Relaxed structures: Zr3Ge3N8

One point defect at a time was put into Zr3Ge3N8: Zr vacancy (6-fold site); Zr vacancy (4-fold site). The perfect cell has 28 atoms. Its lattice was held, and the atoms relaxed.

A neutral Zr vacancy (6-fold site) in Zr3Ge3N8 (R-3m), 28-atom cell, spin-polarized, relaxed in PBEsol (VASP):
{"group": "R-3m", "cell": {"a": 6.084, "c": 30.951}, "sites": [["Ge", "18h", 0.0062, 0.5031, 0.2481], ["N", "6c", 0, 0, 0.1173], ["N", "6c", 0, 0, 0.382], ["N", "18h", 0.0173, 0.5087, 0.1181], ["N", "18h", 0.0237, 0.5119, 0.6203], ["Zr", "3a", 0, 0, 0], ["Zr", "6c", 0, 0, 0.1871], ["Zr", "6c", 0, 0, 0.3122]]}

A neutral Zr vacancy (4-fold site) in Zr3Ge3N8 (R-3m), 28-atom cell, relaxed in PBEsol (VASP):
27
Lattice="-6.0838 0 0 3.0419 -5.2687 0 3.0419 -1.7562 10.317" pbc="T T T"
N 0 -3.512 0.931
N -3.042 -3.458 1.099
N -4.516 -0.905 1.099
N -1.568 -0.905 1.099
Zr 3.042 -5.269 2.027
Zr -3.042 -1.756 2.294
N 0 -5.712 4.062
N -1.905 -2.413 4.062
N 1.905 -2.413 4.062
N 3.042 -5.269 4.189
Ge 1.519 -6.148 5.25
Ge 4.565 -6.148 5.25
Ge 3.042 -3.511 5.25
N -1.604 -4.439 6.282
N 1.604 -4.439 6.282
N 0 -1.66 6.282
N -3.042 -1.756 6.395
Zr 0 -3.512 7.101
Zr 3.042 -5.269 7.742
Zr -3.042 -1.756 8.47
N 1.652 -6.071 9.107
N 4.432 -6.071 9.107
N 3.042 -3.663 9.107
N 0 -3.512 9.282
Ge 3.042 -6.982 10.287
Ge 1.559 -4.412 10.287
Ge 4.525 -4.412 10.287
